Crystal record: Pd8SiGe3 (P-6m2)

Pd8SiGe3 was built from Co8SiGe3 (P-6m2; itself made from Co2Ge by substitution) by replacing Co by Ni, then replacing Ni by Pd.

PBE: plane-wave DFT (VASP), gave the structure
SevenNet-l3i5: machine-learned potential, relaxed for itself
LAK: meta-GGA DFT (VASP), at the PBE geometry

Computing times, on virtual CPUs of a shared server
Method | k-points | Work | Runs | Total CPU time
PBE (VASP) | 9×9×3 | 4 cells of 12 atoms, relaxed | 18 | 49 min
LAK (VASP) | 9×9×3 | 4 cells of 12 atoms, fixed geometry | 11 | 69 min
SevenNet-l3i5 | n/a | 4 cells of 12 atoms, relaxed, some with phonons and elastic constants | 73 | 1 min
This crystal was computed as one of a series. A total includes any relaxation, mostly from another method's geometry, and further runs for band edges, spin states, other properties or references, whose cells and meshes can differ.

A machine-learned potential finds that this structure, once disturbed, distorts and gains at least 122 meV per atom. The density of states is a broadened average over interpolated bands, and can be 20% or more from the value at the Fermi level itself.

data_Pd8SiGe3
_symmetry_space_group_name_H-M 'P-6m2'
_symmetry_Int_Tables_number 187
_cell_length_a 4.279
_cell_length_b 4.279
_cell_length_c 11.472
_cell_angle_alpha 90
_cell_angle_beta 90
_cell_angle_gamma 120
loop_
_atom_site_label
_atom_site_fract_x
_atom_site_fract_y
_atom_site_fract_z
Si1 0 0 0
Pd1 0.3333 0.6667 0
Pd2 0.6667 0.3333 0.1197
Pd3 0 0 0.2316
Pd4 0.3333 0.6667 0.5
Pd5 0.6667 0.3333 0.3715
Ge1 0.3333 0.6667 0.2597
Ge2 0 0 0.5

Formation energy (eV/atom): PBE gives −0.416, SevenNet-l3i5 gives −0.487
Volume per atom (Å³): PBE gives 15.16, SevenNet-l3i5 gives 15.18
Density of states within 0.4 eV of E_F (states/eV per atom): PBE gives 0.48, LAK gives 0.41

It has no band gap in PBE.

At 0 K, SevenNet-l3i5 finds it unstable against strain.